Orthorhombic PtAg4Cu3 from first principles

PtAg4Cu3 was derived from NiAu4Cu3 (Pmmm) by replacing Ni by Pt, then replacing Au by Hg, then replacing Hg by Ag.

We optimised the atoms and lattice with plane-wave r2SCAN in our DFT code, keeping the symmetry. We then ran the hybrid HSE06 (our DFT code) on the result. For comparison we relaxed it with PBEsol (our DFT code) and the machine-learned potential SevenNet-0.

Computing times, on virtual CPUs of a shared AMD EPYC server
Method | k-points | One run
r2SCAN (our DFT code) | 11×9×5 | 98 s on 1 CPU
r2SCAN (VASP) | 11×9×5 | not given
PBEsol (our DFT code) | 11×9×5 | 48 s on 1 CPU
r2SCAN-L (VASP) | 11×9×5 | not given
r2SCAN+SOC (our DFT code) | 11×9×5 | 2 min on 4 CPUs
HSE06 (our DFT code) | 9×7×4 | 57 s on 6 CPUs
SevenNet-0 | n/a | under 1 s on 1 CPU
One run is the wall time to compute the 8-atom cell from scratch, at fixed geometry with those k-points, plus any analysis of its bands, orbitals and charges, which differs between methods.

The cell's proportions changed by 24% as it relaxed. HSE06 tends to make a metal's bands too wide and its moments too large, so a GGA is often nearer to measurement. The density of states is a broadened average over interpolated bands, and can be 20% or more from the value at the Fermi level itself.

data_PtAg4Cu3
_symmetry_space_group_name_H-M 'Pmmm'
_symmetry_Int_Tables_number 47
_cell_length_a 3.914
_cell_length_b 3.943
_cell_length_c 7.729
_cell_angle_alpha 90
_cell_angle_beta 90
_cell_angle_gamma 90
loop_
_atom_site_label
_atom_site_fract_x
_atom_site_fract_y
_atom_site_fract_z
Pt1 0 0 0
Cu1 0 0 0.5
Cu2 0 0.5 0.2482
Ag1 0.5 0.5 0
Ag2 0.5 0.5 0.5
Ag3 0.5 0 0.2575

Property | Method and value
Formation energy (eV/atom) | r2SCAN gives 0.067, PBEsol gives 0.066, SevenNet-0 gives 0.074
Volume per atom (Å³) | r2SCAN gives 14.91, PBEsol gives 14.53, SevenNet-0 gives 15.46
Bulk modulus (GPa) | PBEsol gives 150, SevenNet-0 gives 107
Density of states within 0.4 eV of E_F (states/eV per atom) | r2SCAN gives 0.26, HSE06 gives 0.21, PBEsol gives 0.29
Shear modulus (GPa) | PBEsol gives 44, SevenNet-0 gives 27
Debye temperature from elasticity (K) | PBEsol gives 268, SevenNet-0 gives 213

It has no band gap in r2SCAN. It has none in HSE06 either.

At 0 K, PBEsol finds no imaginary vibration at the zone centre. In r2SCAN it is unstable against its elements.